Computed properties of Ir3PtCu2Al6 (I4mm)

This crystal was derived from Ir2CuAl3 (P4/mmm) by replacing 25% of the Ir by Pt in an ordered pattern.

How was it computed?
The geometry is from PBEsol (our DFT code, 420 eV cutoff) under symmetry constraints. Values from the machine-learned potential PET-MAD-S 1.6 and r2SCAN (our DFT code) follow a separate relaxation.

Computing times, on virtual CPUs of a shared AMD EPYC server
Method | k-points | One run
PBEsol (our DFT code) | 7×7×7 | 50 s on 1 CPU
OFR2 (VASP) | 7×7×7 | not given
r2SCAN (our DFT code) | 7×7×7 | 48 s on 1 CPU
PET-MAD-S 1.6 | n/a | under 1 s on 1 CPU
One run is the wall time to compute the 12-atom cell from scratch, at fixed geometry with those k-points, plus any analysis of its bands, orbitals and charges, which differs between methods.

The density of states is a broadened average over interpolated bands, and can be 20% or more from the value at the Fermi level itself.

What does the calculation predict?
Formation energy (eV/atom): PBEsol gives −0.687, PET-MAD-S 1.6 gives −0.761, r2SCAN gives −0.753
Volume per atom (Å³): PBEsol gives 13.35, PET-MAD-S 1.6 gives 13.49, r2SCAN gives 13.40
Bulk modulus (GPa): PBEsol gives 194, PET-MAD-S 1.6 gives 163, r2SCAN gives 197
Density of states within 0.4 eV of E_F (states/eV per atom): PBEsol gives 0.29, r2SCAN gives 0.27
Shear modulus (GPa): PBEsol gives 72, PET-MAD-S 1.6 gives 76, r2SCAN gives 81

It has no band gap in PBEsol, and the states at the Fermi level are mainly Ir d and Al p.

What is known of its stability?
At 0 K, PBEsol finds no imaginary vibration at the zone centre.

Where are the atoms?
The crystal is tetragonal (I4mm). Its primitive cell in POSCAR format:
Ir3PtCu2Al6
1.0
-2.9483 2.9483 0
-2.9483 -2.9483 0
2.9483 0 9.2177
Al Cu Pt Ir
6 2 1 3
Direct
0.2518 0.7518 0.5036
0.7518 0.2518 0.5036
0.0795 0.5795 0.159
0.5795 0.0795 0.159
0.4187 0.9187 0.8374
0.9187 0.4187 0.8374
0.9977 0.9977 0.9954
0.5004 0.5004 0.0009
0.1647 0.1647 0.3294
0.6651 0.6651 0.3302
0.3372 0.3372 0.6743
0.835 0.835 0.6699